Relaxed structures: ZrTiN2

One point defect at a time was put into ZrTiN2: N vacancy (next to 4 Ti and 2 Zr); Ti vacancy. The perfect cell has 32 atoms. Its lattice was held, and the atoms relaxed.

A neutral N vacancy (next to 4 Ti and 2 Zr) in ZrTiN2 (P4/mmm), 32-atom cell, relaxed in PBE (VASP):
{"group": "I4/mmm", "cell": {"a": 8.904, "c": 8.895}, "sites": [["N", "2a", 0, 0, 0], ["N", "4c", 0, 0.5, 0], ["N", "8h", 0.2493, 0.2493, 0.5], ["N", "16n", 0, 0.249, 0.2529], ["Ti", "8i", 0, 0.249, 0], ["Ti", "8j", 0, 0.2675, 0.5], ["Zr", "4d", 0, 0.5, 0.25], ["Zr", "4e", 0, 0, 0.244], ["Zr", "8f", 0.25, 0.25, 0.25]]}

A neutral Ti vacancy in ZrTiN2 (P4/mmm), 32-atom cell, relaxed in PBE (VASP):
{"group": "I4/mmm", "cell": {"a": 8.904, "c": 8.895}, "sites": [["N", "4d", 0, 0.5, 0.25], ["N", "4e", 0, 0, 0.264], ["N", "8f", 0.25, 0.25, 0.25], ["N", "8i", 0, 0.2639, 0], ["N", "8j", 0, 0.2491, 0.5], ["Ti", "2b", 0, 0, 0.5], ["Ti", "4c", 0, 0.5, 0], ["Ti", "8h", 0.2497, 0.2497, 0], ["Zr", "16n", 0, 0.2478, 0.2458]]}
